Relaxed structures: LaAuGe

In LaAuGe, every Ge atom was replaced by Si, Ga, Sn or Pb. Each began in the structure of LaAuGe, and the atoms and the lattice relaxed within its symmetry.

LaAuGa (P63/mmc), unstable to distortion according to a learned potential, relaxed in PBEsol:
{"group": "P6_3/mmc", "cell": {"a": 4.592, "c": 7.48}, "sites": [["Au", "2c", "1/3", "2/3", 0.25], ["Ga", "2d", "1/3", "2/3", 0.75], ["La", "2a", 0, 0, 0]]}

LaAuSi (P63mc), held on the lattice of LaAuGe, relaxed in PBEsol:
{"group": "P6_3mc", "cell": {"a": 4.478, "c": 7.936}, "sites": [["Au", "2b", "1/3", "2/3", 0.2483], ["La", "2a", 0, 0, 0.0083], ["Si", "2b", "1/3", "2/3", 0.7804]]}
